Relaxed structures: KNaIn2Si2

In KNaIn2Si2, every K atom was replaced by Rb or Cs. Each began in the structure of KNaIn2Si2, and the atoms and the lattice relaxed within its symmetry.

KNaIn2Si2 (P4mm), relaxed in optB86b-vdW (VASP):
{"group": "P4mm", "cell": {"a": 4.515, "c": 7.814}, "sites": [["In", "2c", 0, 0.5, 0.6328], ["K", "1a", 0, 0, 0.9921], ["Na", "1b", 0.5, 0.5, 0.2849], ["Si", "1a", 0, 0, 0.4165], ["Si", "1b", 0.5, 0.5, 0.8498]]}

KNaIn2Si2 (P4mm), relaxed in GAM (VASP):
{"group": "P4mm", "cell": {"a": 4.482, "c": 8.025}, "sites": [["In", "2c", 0, 0.5, 0.6304], ["K", "1a", 0, 0, 0.9956], ["Na", "1b", 0.5, 0.5, 0.2938], ["Si", "1a", 0, 0, 0.4216], ["Si", "1b", 0.5, 0.5, 0.8371]]}

KNaIn2Si2 (P4mm), relaxed in r2SCAN+SOC (our DFT code):
{"group": "P4mm", "cell": {"a": 4.5, "c": 7.902}, "sites": [["In", "2c", 0, 0.5, 0.6317], ["K", "1a", 0, 0, 0.9933], ["Na", "1b", 0.5, 0.5, 0.2893], ["Si", "1a", 0, 0, 0.4205], ["Si", "1b", 0.5, 0.5, 0.8423]]}

KNaIn2Si2 (P4mm), relaxed in HSE06 (our DFT code):
{"group": "P4mm", "cell": {"a": 4.503, "c": 7.922}, "sites": [["In", "2c", 0, 0.5, 0.6317], ["K", "1a", 0, 0, 0.9949], ["Na", "1b", 0.5, 0.5, 0.2878], ["Si", "1a", 0, 0, 0.4213], ["Si", "1b", 0.5, 0.5, 0.8415]]}

KNaIn2Si2 (P4mm), relaxed in HSEsol (our DFT code):
{"group": "P4mm", "cell": {"a": 4.459, "c": 7.832}, "sites": [["In", "2c", 0, 0.5, 0.6323], ["K", "1a", 0, 0, 0.9936], ["Na", "1b", 0.5, 0.5, 0.2861], ["Si", "1a", 0, 0, 0.4211], ["Si", "1b", 0.5, 0.5, 0.8433]]}

KNaIn2Si2 (P4mm), relaxed in vdW-DF2 (SIESTA):
{"group": "P4mm", "cell": {"a": 4.778, "c": 7.92}, "sites": [["In", "2c", 0, 0.5, 0.6338], ["K", "1a", 0, 0, 0.9915], ["Na", "1b", 0.5, 0.5, 0.2766], ["Si", "1a", 0, 0, 0.415], ["Si", "1b", 0.5, 0.5, 0.858]]}

RbNaIn2Si2 (P4mm), relaxed in optB86b-vdW (VASP):
{"group": "P4mm", "cell": {"a": 4.526, "c": 8.203}, "sites": [["In", "2c", 0, 0.5, 0.6278], ["Na", "1b", 0.5, 0.5, 0.3074], ["Rb", "1a", 0, 0, 0.9946], ["Si", "1a", 0, 0, 0.4195], ["Si", "1b", 0.5, 0.5, 0.8317]]}

RbNaIn2Si2 (P4mm), relaxed in GAM (VASP):
{"group": "P4mm", "cell": {"a": 4.478, "c": 8.698}, "sites": [["In", "2c", 0, 0.5, 0.6218], ["Na", "1b", 0.5, 0.5, 0.3339], ["Rb", "1a", 0, 0, 0.9976], ["Si", "1a", 0, 0, 0.4242], ["Si", "1b", 0.5, 0.5, 0.8095]]}

RbNaIn2Si2 (P4mm), relaxed in r2SCAN+SOC (our DFT code):
{"group": "P4mm", "cell": {"a": 4.505, "c": 8.467}, "sites": [["In", "2c", 0, 0.5, 0.6245], ["Na", "1b", 0.5, 0.5, 0.3241], ["Rb", "1a", 0, 0, 0.9948], ["Si", "1a", 0, 0, 0.4232], ["Si", "1b", 0.5, 0.5, 0.8177]]}

RbNaIn2Si2 (P4mm), relaxed in HSE06 (our DFT code):
{"group": "P4mm", "cell": {"a": 4.503, "c": 8.497}, "sites": [["In", "2c", 0, 0.5, 0.6244], ["Na", "1b", 0.5, 0.5, 0.3239], ["Rb", "1a", 0, 0, 0.9952], ["Si", "1a", 0, 0, 0.4237], ["Si", "1b", 0.5, 0.5, 0.8171]]}

RbNaIn2Si2 (P4mm), relaxed in HSEsol (our DFT code):
{"group": "P4mm", "cell": {"a": 4.464, "c": 8.299}, "sites": [["In", "2c", 0, 0.5, 0.6263], ["Na", "1b", 0.5, 0.5, 0.3156], ["Rb", "1a", 0, 0, 0.9943], ["Si", "1a", 0, 0, 0.4236], ["Si", "1b", 0.5, 0.5, 0.8228]]}

RbNaIn2Si2 (P4mm), relaxed in vdW-DF2 (SIESTA):
{"group": "P4mm", "cell": {"a": 4.79, "c": 8.333}, "sites": [["In", "2c", 0, 0.5, 0.6282], ["Na", "1b", 0.5, 0.5, 0.301], ["Rb", "1a", 0, 0, 0.995], ["Si", "1a", 0, 0, 0.417], ["Si", "1b", 0.5, 0.5, 0.8394]]}

CsNaIn2Si2 (P4mm), relaxed in PBEsol (our DFT code):
{"group": "P4mm", "cell": {"a": 4.485, "c": 8.842}, "sites": [["Cs", "1a", 0, 0, 0.9924], ["In", "2c", 0, 0.5, 0.6214], ["Na", "1b", 0.5, 0.5, 0.342], ["Si", "1a", 0, 0, 0.4263], ["Si", "1b", 0.5, 0.5, 0.8052]]}

CsNaIn2Si2 (P4mm), relaxed in optB86b-vdW (VASP):
{"group": "P4mm", "cell": {"a": 4.521, "c": 8.851}, "sites": [["Cs", "1a", 0, 0, 0.9956], ["In", "2c", 0, 0.5, 0.6213], ["Na", "1b", 0.5, 0.5, 0.3404], ["Si", "1a", 0, 0, 0.4232], ["Si", "1b", 0.5, 0.5, 0.8071]]}

CsNaIn2Si2 (P4mm), relaxed in GAM (VASP):
{"group": "P4mm", "cell": {"a": 4.492, "c": 9.336}, "sites": [["Cs", "1a", 0, 0, 0.997], ["In", "2c", 0, 0.5, 0.6171], ["Na", "1b", 0.5, 0.5, 0.3564], ["Si", "1a", 0, 0, 0.4312], ["Si", "1b", 0.5, 0.5, 0.79]]}

CsNaIn2Si2 (P4mm), relaxed in r2SCAN+SOC (our DFT code):
{"group": "P4mm", "cell": {"a": 4.508, "c": 9.121}, "sites": [["Cs", "1a", 0, 0, 0.9938], ["In", "2c", 0, 0.5, 0.6191], ["Na", "1b", 0.5, 0.5, 0.3517], ["Si", "1a", 0, 0, 0.4291], ["Si", "1b", 0.5, 0.5, 0.796]]}

CsNaIn2Si2 (P4mm), relaxed in HSE06 (our DFT code):
{"group": "P4mm", "cell": {"a": 4.507, "c": 9.116}, "sites": [["Cs", "1a", 0, 0, 0.9926], ["In", "2c", 0, 0.5, 0.6196], ["Na", "1b", 0.5, 0.5, 0.3499], ["Si", "1a", 0, 0, 0.4296], ["Si", "1b", 0.5, 0.5, 0.7974]]}

CsNaIn2Si2 (P4mm), relaxed in HSEsol (our DFT code):
{"group": "P4mm", "cell": {"a": 4.462, "c": 8.922}, "sites": [["Cs", "1a", 0, 0, 0.9923], ["In", "2c", 0, 0.5, 0.6208], ["Na", "1b", 0.5, 0.5, 0.3444], ["Si", "1a", 0, 0, 0.4287], ["Si", "1b", 0.5, 0.5, 0.8018]]}

CsNaIn2Si2 (P4mm), relaxed in vdW-DF2 (SIESTA):
{"group": "P4mm", "cell": {"a": 4.765, "c": 9.137}, "sites": [["Cs", "1a", 0, 0, 0.9973], ["In", "2c", 0, 0.5, 0.6197], ["Na", "1b", 0.5, 0.5, 0.3468], ["Si", "1a", 0, 0, 0.4176], ["Si", "1b", 0.5, 0.5, 0.8077]]}

RbNaIn2Si2 (P4mm), held on the lattice of KNaIn2Si2, relaxed in r2SCAN (our DFT code):
{"group": "P4mm", "cell": {"a": 4.505, "c": 7.896}, "sites": [["In", "2c", 0, 0.5, 0.6296], ["Na", "1b", 0.5, 0.5, 0.2951], ["Rb", "1a", 0, 0, 0.9958], ["Si", "1a", 0, 0, 0.422], ["Si", "1b", 0.5, 0.5, 0.8369]]}

RbNaIn2Si2 (P4mm), held on the lattice of KNaIn2Si2, relaxed in PBEsol (our DFT code):
{"group": "P4mm", "cell": {"a": 4.477, "c": 7.821}, "sites": [["In", "2c", 0, 0.5, 0.6305], ["Na", "1b", 0.5, 0.5, 0.2918], ["Rb", "1a", 0, 0, 0.9944], ["Si", "1a", 0, 0, 0.4204], ["Si", "1b", 0.5, 0.5, 0.8411]]}

RbNaIn2Si2 (P4mm), held on the lattice of KNaIn2Si2, relaxed in optB86b-vdW (VASP):
{"group": "P4mm", "cell": {"a": 4.515, "c": 7.814}, "sites": [["In", "2c", 0, 0.5, 0.6309], ["Na", "1b", 0.5, 0.5, 0.2897], ["Rb", "1a", 0, 0, 0.9941], ["Si", "1a", 0, 0, 0.4185], ["Si", "1b", 0.5, 0.5, 0.8447]]}

RbNaIn2Si2 (P4mm), held on the lattice of KNaIn2Si2, relaxed in GAM (VASP):
{"group": "P4mm", "cell": {"a": 4.483, "c": 8.025}, "sites": [["In", "2c", 0, 0.5, 0.6276], ["Na", "1b", 0.5, 0.5, 0.303], ["Rb", "1a", 0, 0, 0.9982], ["Si", "1a", 0, 0, 0.4215], ["Si", "1b", 0.5, 0.5, 0.8309]]}

RbNaIn2Si2 (P4mm), held on the lattice of KNaIn2Si2, relaxed in r2SCAN+SOC (our DFT code):
{"group": "P4mm", "cell": {"a": 4.5, "c": 7.902}, "sites": [["In", "2c", 0, 0.5, 0.6295], ["Na", "1b", 0.5, 0.5, 0.2952], ["Rb", "1a", 0, 0, 0.9959], ["Si", "1a", 0, 0, 0.4218], ["Si", "1b", 0.5, 0.5, 0.8369]]}

RbNaIn2Si2 (P4mm), held on the lattice of KNaIn2Si2, relaxed in HSE06 (our DFT code):
{"group": "P4mm", "cell": {"a": 4.504, "c": 7.922}, "sites": [["In", "2c", 0, 0.5, 0.6297], ["Na", "1b", 0.5, 0.5, 0.2938], ["Rb", "1a", 0, 0, 0.9965], ["Si", "1a", 0, 0, 0.4222], ["Si", "1b", 0.5, 0.5, 0.8369]]}

RbNaIn2Si2 (P4mm), held on the lattice of KNaIn2Si2, relaxed in HSEsol (our DFT code):
{"group": "P4mm", "cell": {"a": 4.459, "c": 7.833}, "sites": [["In", "2c", 0, 0.5, 0.6305], ["Na", "1b", 0.5, 0.5, 0.2915], ["Rb", "1a", 0, 0, 0.9952], ["Si", "1a", 0, 0, 0.4221], ["Si", "1b", 0.5, 0.5, 0.839]]}

RbNaIn2Si2 (P4mm), held on the lattice of KNaIn2Si2, relaxed in vdW-DF2 (SIESTA):
{"group": "P4mm", "cell": {"a": 4.777, "c": 7.927}, "sites": [["In", "2c", 0, 0.5, 0.6311], ["Na", "1b", 0.5, 0.5, 0.2822], ["Rb", "1a", 0, 0, 0.9941], ["Si", "1a", 0, 0, 0.4187], ["Si", "1b", 0.5, 0.5, 0.8517]]}
